Relaxed structures: In4Al2P3As3

One point defect at a time was put into In4Al2P3As3: P-on-Al antisite (site 1 of 2); In-on-P antisite (site 1 of 3); As-on-In antisite (site 4 of 4). The perfect cell has 48 atoms. Its lattice was held, and the atoms relaxed.

A neutral P-on-Al antisite (site 1 of 2) in In4Al2P3As3 (P3m1), 48-atom cell, spin-polarized, relaxed in r2SCAN:
{"group": "P3m1", "cell": {"a": 8.29, "c": 20.328}, "sites": [["Al", "1a", 0, 0, 0.3364], ["Al", "3d", 0.3344, 0.1672, 0.4948], ["Al", "3d", 0.5007, 0.0014, 0.3389], ["As", "1a", 0, 0, 0.2166], ["As", "1b", "1/3", "2/3", 0.3795], ["As", "1c", "2/3", "1/3", 0.5325], ["As", "3d", 0.0032, 0.5016, 0.2187], ["As", "3d", 0.161, 0.322, 0.5321], ["As", "3d", 0.3326, 0.1663, 0.3743], ["In", "1a", 0, 0, 0.8327], ["In", "1b", "1/3", "2/3", 0.0002], ["In", "1c", "2/3", "1/3", 0.1715], ["In", "1c", "2/3", "1/3", 0.663], ["In", "3d", 0.1663, 0.3327, 0.663], ["In", "3d", 0.1668, 0.3336, 0.1684], ["In", "3d", 0.3347, 0.1674, 0.001], ["In", "3d", 0.5001, 0.0001, 0.8317], ["P", "1a", 0, 0, 0.7067], ["P", "1b", "1/3", "2/3", 0.4991], ["P", "1b", "1/3", "2/3", 0.8745], ["P", "1c", "2/3", "1/3", 0.0457], ["P", "3d", 0.0002, 0.5001, 0.7057], ["P", "3d", 0.1668, 0.3336, 0.0434], ["P", "3d", 0.334, 0.167, 0.8752]]}

A neutral P-on-Al antisite (site 1 of 2) in In4Al2P3As3 (P3m1), 48-atom cell, spin-polarized, relaxed in PBEsol:
{"group": "P3m1", "cell": {"a": 8.265, "c": 20.248}, "sites": [["Al", "1c", "2/3", "1/3", 0.3363], ["Al", "3d", 0.0026, 0.5013, 0.4949], ["Al", "3d", 0.1673, 0.3346, 0.3396], ["As", "1a", 0, 0, 0.3808], ["As", "1b", "1/3", "2/3", 0.533], ["As", "1c", "2/3", "1/3", 0.216], ["As", "3d", 0.1646, 0.3291, 0.2188], ["As", "3d", 0.3398, 0.1699, 0.5316], ["As", "3d", 0.5005, 0.001, 0.3741], ["In", "1a", 0, 0, 0], ["In", "1b", "1/3", "2/3", 0.1721], ["In", "1b", "1/3", "2/3", 0.6635], ["In", "1c", "2/3", "1/3", 0.8323], ["In", "3d", 0.0017, 0.5009, 0.0009], ["In", "3d", 0.1667, 0.3334, 0.8319], ["In", "3d", 0.333, 0.1665, 0.168], ["In", "3d", 0.3333, 0.1667, 0.663], ["P", "1a", 0, 0, 0.4993], ["P", "1a", 0, 0, 0.8744], ["P", "1b", "1/3", "2/3", 0.046], ["P", "1c", "2/3", "1/3", 0.7061], ["P", "3d", 0.0005, 0.5003, 0.875], ["P", "3d", 0.1665, 0.3331, 0.7059], ["P", "3d", 0.3331, 0.1665, 0.043]]}

A neutral P-on-Al antisite (site 1 of 2) in In4Al2P3As3 (P3m1), 48-atom cell, spin-polarized, relaxed in r2SCAN+rVV10:
{"group": "P3m1", "cell": {"a": 8.263, "c": 20.263}, "sites": [["Al", "1c", "2/3", "1/3", 0.3364], ["Al", "3d", 0.0012, 0.5006, 0.4948], ["Al", "3d", 0.1672, 0.3344, 0.3391], ["As", "1a", 0, 0, 0.3799], ["As", "1b", "1/3", "2/3", 0.5325], ["As", "1c", "2/3", "1/3", 0.2165], ["As", "3d", 0.1649, 0.3298, 0.2187], ["As", "3d", 0.3444, 0.1722, 0.5321], ["As", "3d", 0.5004, 0.0007, 0.3742], ["In", "1a", 0, 0, 0.0001], ["In", "1b", "1/3", "2/3", 0.1717], ["In", "1b", "1/3", "2/3", 0.663], ["In", "1c", "2/3", "1/3", 0.8327], ["In", "3d", 0.0016, 0.5008, 0.0009], ["In", "3d", 0.1667, 0.3335, 0.8317], ["In", "3d", 0.3331, 0.1665, 0.1683], ["In", "3d", 0.334, 0.167, 0.663], ["P", "1a", 0, 0, 0.4997], ["P", "1a", 0, 0, 0.8744], ["P", "1b", "1/3", "2/3", 0.0458], ["P", "1c", "2/3", "1/3", 0.7067], ["P", "3d", 0.0007, 0.5004, 0.8751], ["P", "3d", 0.1666, 0.3331, 0.7057], ["P", "3d", 0.3331, 0.1665, 0.0432]]}

A neutral In-on-P antisite (site 1 of 3) in In4Al2P3As3 (P3m1), 48-atom cell, spin-polarized, relaxed in r2SCAN:
{"group": "P3m1", "cell": {"a": 8.29, "c": 20.328}, "sites": [["Al", "1a", 0, 0, 0.4957], ["Al", "1c", "2/3", "1/3", 0.3401], ["Al", "3d", 0.1668, 0.3336, 0.3378], ["Al", "3d", 0.5006, 0.0011, 0.4949], ["As", "1a", 0, 0, 0.3748], ["As", "1b", "1/3", "2/3", 0.5276], ["As", "1c", "2/3", "1/3", 0.2222], ["As", "3d", 0.0002, 0.5001, 0.3748], ["As", "3d", 0.1668, 0.3336, 0.2182], ["As", "3d", 0.3337, 0.1669, 0.5322], ["In", "1a", 0, 0, 0.013], ["In", "1a", 0, 0, 0.8817], ["In", "1b", "1/3", "2/3", 0.1697], ["In", "1b", "1/3", "2/3", 0.6553], ["In", "1c", "2/3", "1/3", 0.8316], ["In", "3d", 0.1745, 0.349, 0.8255], ["In", "3d", 0.3346, 0.1673, 0.6621], ["In", "3d", 0.3379, 0.169, 0.1724], ["In", "3d", 0.5002, 0.0003, 0.0026], ["P", "1b", "1/3", "2/3", 0.0443], ["P", "1c", "2/3", "1/3", 0.7062], ["P", "3d", 0.1695, 0.3389, 0.7015], ["P", "3d", 0.3394, 0.1697, 0.0484], ["P", "3d", 0.5002, 0.0004, 0.8756]]}

A neutral In-on-P antisite (site 1 of 3) in In4Al2P3As3 (P3m1), 48-atom cell, spin-polarized, relaxed in PBEsol:
{"group": "P3m1", "cell": {"a": 8.265, "c": 20.248}, "sites": [["Al", "1a", 0, 0, 0.496], ["Al", "1c", "2/3", "1/3", 0.3405], ["Al", "3d", 0.1668, 0.3335, 0.3377], ["Al", "3d", 0.5006, 0.0012, 0.4953], ["As", "1a", 0, 0, 0.3746], ["As", "1b", "1/3", "2/3", 0.5279], ["As", "1c", "2/3", "1/3", 0.222], ["As", "3d", 0.0004, 0.5002, 0.3747], ["As", "3d", 0.1668, 0.3336, 0.2175], ["As", "3d", 0.3336, 0.1668, 0.5327], ["In", "1a", 0, 0, 0.0139], ["In", "1a", 0, 0, 0.8821], ["In", "1b", "1/3", "2/3", 0.1691], ["In", "1b", "1/3", "2/3", 0.6558], ["In", "1c", "2/3", "1/3", 0.8317], ["In", "3d", 0, 0.5, 0.0019], ["In", "3d", 0.1741, 0.3482, 0.826], ["In", "3d", 0.3344, 0.1672, 0.6627], ["In", "3d", 0.3384, 0.1692, 0.1719], ["P", "1b", "1/3", "2/3", 0.0437], ["P", "1c", "2/3", "1/3", 0.7064], ["P", "3d", 0.1694, 0.3389, 0.7019], ["P", "3d", 0.34, 0.17, 0.0478], ["P", "3d", 0.5002, 0.0004, 0.8754]]}

A neutral In-on-P antisite (site 1 of 3) in In4Al2P3As3 (P3m1), 48-atom cell, spin-polarized, relaxed in r2SCAN+rVV10:
{"group": "P3m1", "cell": {"a": 8.263, "c": 20.263}, "sites": [["Al", "1a", 0, 0, 0.4958], ["Al", "1c", "2/3", "1/3", 0.3403], ["Al", "3d", 0.1668, 0.3335, 0.3378], ["Al", "3d", 0.5006, 0.0013, 0.495], ["As", "1a", 0, 0, 0.3748], ["As", "1b", "1/3", "2/3", 0.5275], ["As", "1c", "2/3", "1/3", 0.2223], ["As", "3d", 0.0002, 0.5001, 0.3747], ["As", "3d", 0.1668, 0.3337, 0.2181], ["As", "3d", 0.3337, 0.1669, 0.5324], ["In", "1a", 0, 0, 0.0131], ["In", "1a", 0, 0, 0.8819], ["In", "1b", "1/3", "2/3", 0.1695], ["In", "1b", "1/3", "2/3", 0.6551], ["In", "1c", "2/3", "1/3", 0.8317], ["In", "3d", 0.1744, 0.3488, 0.8254], ["In", "3d", 0.3346, 0.1673, 0.6622], ["In", "3d", 0.3381, 0.1691, 0.1724], ["In", "3d", 0.5002, 0.0004, 0.0025], ["P", "1b", "1/3", "2/3", 0.0441], ["P", "1c", "2/3", "1/3", 0.7063], ["P", "3d", 0.1696, 0.3391, 0.7014], ["P", "3d", 0.3395, 0.1698, 0.0483], ["P", "3d", 0.5001, 0.0003, 0.8756]]}

A neutral As-on-In antisite (site 4 of 4) in In4Al2P3As3 (P3m1), 48-atom cell, relaxed in r2SCAN:
{"group": "P3m1", "cell": {"a": 8.29, "c": 20.328}, "sites": [["Al", "1b", "1/3", "2/3", 0.3385], ["Al", "1c", "2/3", "1/3", 0.4968], ["Al", "3d", 0.1667, 0.3334, 0.497], ["Al", "3d", 0.3331, 0.1665, 0.3389], ["As", "1a", 0, 0, 0.17], ["As", "1a", 0, 0, 0.5338], ["As", "1b", "1/3", "2/3", 0.2182], ["As", "1c", "2/3", "1/3", 0.3756], ["As", "3d", 0.1667, 0.3335, 0.3757], ["As", "3d", 0.33, 0.165, 0.2185], ["As", "3d", 0.5001, 0.0003, 0.5335], ["In", "1a", 0, 0, 0.6642], ["In", "1b", "1/3", "2/3", 0.8302], ["In", "1c", "2/3", "1/3", 0.0009], ["In", "3d", 0.0019, 0.501, 0.1683], ["In", "3d", 0.1661, 0.3322, 0.9992], ["In", "3d", 0.3333, 0.1667, 0.8323], ["In", "3d", 0.5003, 0.0006, 0.6636], ["P", "1a", 0, 0, 0.0398], ["P", "1b", "1/3", "2/3", 0.7051], ["P", "1c", "2/3", "1/3", 0.8753], ["P", "3d", 0.0009, 0.5005, 0.0432], ["P", "3d", 0.1676, 0.3352, 0.8737], ["P", "3d", 0.3336, 0.1668, 0.7066]]}

A neutral As-on-In antisite (site 4 of 4) in In4Al2P3As3 (P3m1), 48-atom cell, relaxed in PBEsol:
{"group": "P3m1", "cell": {"a": 8.265, "c": 20.248}, "sites": [["Al", "1a", 0, 0, 0.497], ["Al", "1c", "2/3", "1/3", 0.3384], ["Al", "3d", 0.1668, 0.3335, 0.3386], ["Al", "3d", 0.5, 0, 0.4972], ["As", "1a", 0, 0, 0.3753], ["As", "1b", "1/3", "2/3", 0.1688], ["As", "1b", "1/3", "2/3", 0.5342], ["As", "1c", "2/3", "1/3", 0.2177], ["As", "3d", 0.1685, 0.337, 0.2177], ["As", "3d", 0.3331, 0.1665, 0.5339], ["As", "3d", 0.5, 0.0001, 0.3755], ["In", "1a", 0, 0, 0.0007], ["In", "1b", "1/3", "2/3", 0.6645], ["In", "1c", "2/3", "1/3", 0.8307], ["In", "3d", 0.0011, 0.5005, 0.9994], ["In", "3d", 0.1667, 0.3334, 0.8324], ["In", "3d", 0.3328, 0.1664, 0.6641], ["In", "3d", 0.335, 0.1675, 0.1679], ["P", "1a", 0, 0, 0.8752], ["P", "1b", "1/3", "2/3", 0.0409], ["P", "1c", "2/3", "1/3", 0.7056], ["P", "3d", 0.1666, 0.3331, 0.7069], ["P", "3d", 0.3341, 0.167, 0.0428], ["P", "3d", 0.5007, 0.0015, 0.874]]}

A neutral As-on-In antisite (site 4 of 4) in In4Al2P3As3 (P3m1), 48-atom cell, relaxed in r2SCAN+rVV10:
{"group": "P3m1", "cell": {"a": 8.263, "c": 20.263}, "sites": [["Al", "1b", "1/3", "2/3", 0.3385], ["Al", "1c", "2/3", "1/3", 0.4969], ["Al", "3d", 0.1667, 0.3334, 0.4971], ["Al", "3d", 0.3331, 0.1666, 0.3389], ["As", "1a", 0, 0, 0.1697], ["As", "1a", 0, 0, 0.5339], ["As", "1b", "1/3", "2/3", 0.2182], ["As", "1c", "2/3", "1/3", 0.3755], ["As", "3d", 0.1667, 0.3335, 0.3757], ["As", "3d", 0.33, 0.165, 0.2184], ["As", "3d", 0.5001, 0.0003, 0.5336], ["In", "1a", 0, 0, 0.6642], ["In", "1b", "1/3", "2/3", 0.8301], ["In", "1c", "2/3", "1/3", 0.0009], ["In", "3d", 0.0019, 0.501, 0.1682], ["In", "3d", 0.1661, 0.3323, 0.9992], ["In", "3d", 0.3333, 0.1666, 0.8323], ["In", "3d", 0.5004, 0.0007, 0.6637], ["P", "1a", 0, 0, 0.0399], ["P", "1b", "1/3", "2/3", 0.7051], ["P", "1c", "2/3", "1/3", 0.8753], ["P", "3d", 0.0009, 0.5005, 0.0431], ["P", "3d", 0.1676, 0.3353, 0.8738], ["P", "3d", 0.3336, 0.1668, 0.7067]]}
